Relaxed structures: Co3NiFe8

In Co3NiFe8, one Fe atom in 16 was replaced by Ge, As or In. All runs used one cell of 24 atoms, in which the atoms and the lattice relaxed.

Ge substituting for Fe in Co3NiFe8 (Pm-3m), 1 in 16, spin-polarized, relaxed in PBEsol:
{"group": "R3m", "cell": {"a": 7.635, "c": 18.61}, "sites": [["Co", "9b", 0.001, 0.5005, 0.5], ["Co", "9b", 0.1691, 0.3382, 0.3326], ["Fe", "3a", 0, 0, 0.1266], ["Fe", "3a", 0, 0, 0.6251], ["Fe", "3a", 0, 0, 0.8747], ["Fe", "9b", 0.0007, 0.5003, 0.3754], ["Fe", "9b", 0.004, 0.502, 0.8745], ["Fe", "9b", 0.1675, 0.335, 0.9583], ["Fe", "9b", 0.1676, 0.3352, 0.4582], ["Ge", "3a", 0, 0, 0.3744], ["Ni", "3a", 0, 0, 0.0009], ["Ni", "3a", 0, 0, 0.5013]]}

As substituting for Fe in Co3NiFe8 (Pm-3m), 1 in 16, spin-polarized, relaxed in PBEsol:
{"group": "R3m", "cell": {"a": 7.635, "c": 18.663}, "sites": [["As", "3a", 0, 0, 0.3743], ["Co", "9b", 0.0005, 0.5002, 0.5], ["Co", "9b", 0.1682, 0.3364, 0.3328], ["Fe", "3a", 0, 0, 0.1264], ["Fe", "3a", 0, 0, 0.6248], ["Fe", "3a", 0, 0, 0.875], ["Fe", "9b", 0.0005, 0.5003, 0.6244], ["Fe", "9b", 0.0011, 0.5006, 0.3754], ["Fe", "9b", 0.0036, 0.5018, 0.8748], ["Fe", "9b", 0.1686, 0.3372, 0.4585], ["Ni", "3a", 0, 0, 0.0013], ["Ni", "3a", 0, 0, 0.5004]]}

In substituting for Fe in Co3NiFe8 (Pm-3m), 1 in 16, spin-polarized, relaxed in PBEsol:
{"group": "R3m", "cell": {"a": 7.691, "c": 18.738}, "sites": [["Co", "9b", 0.1674, 0.3347, 0.833], ["Co", "9b", 0.1753, 0.3506, 0.3308], ["Fe", "3a", 0, 0, 0.1265], ["Fe", "3a", 0, 0, 0.6258], ["Fe", "3a", 0, 0, 0.8746], ["Fe", "9b", 0.0036, 0.5018, 0.6235], ["Fe", "9b", 0.0043, 0.5022, 0.8741], ["Fe", "9b", 0.1668, 0.3336, 0.7088], ["Fe", "9b", 0.1709, 0.3417, 0.4594], ["In", "3a", 0, 0, 0.3756], ["Ni", "3a", 0, 0, 0.0015], ["Ni", "3a", 0, 0, 0.507]]}
